Relaxed structures: InGaAlP3

In InGaAlP3, one In atom in 4 was replaced by Ge, Cd or Sn. All runs used one cell of 24 atoms, in which the atoms and the lattice relaxed.

Ge substituting for In in InGaAlP3 (P3m1), 1 in 4, spin-polarized, relaxed in PBE (VASP):
{"group": "P3m1", "cell": {"a": 7.978, "c": 9.737}, "sites": [["Al", "1c", "2/3", "1/3", 0.0127], ["Al", "3d", 0.1648, 0.3297, 0.0055], ["Ga", "1b", "1/3", "2/3", 0.3226], ["Ga", "3d", 0.3325, 0.1663, 0.3307], ["Ge", "1a", 0, 0, 0.6698], ["In", "3d", 0.5013, 0.0025, 0.6628], ["P", "1a", 0, 0, 0.4165], ["P", "1b", "1/3", "2/3", 0.0741], ["P", "1c", "2/3", "1/3", 0.7694], ["P", "3d", 0.001, 0.5005, 0.4013], ["P", "3d", 0.1608, 0.3215, 0.7604], ["P", "3d", 0.3311, 0.1656, 0.0842]]}
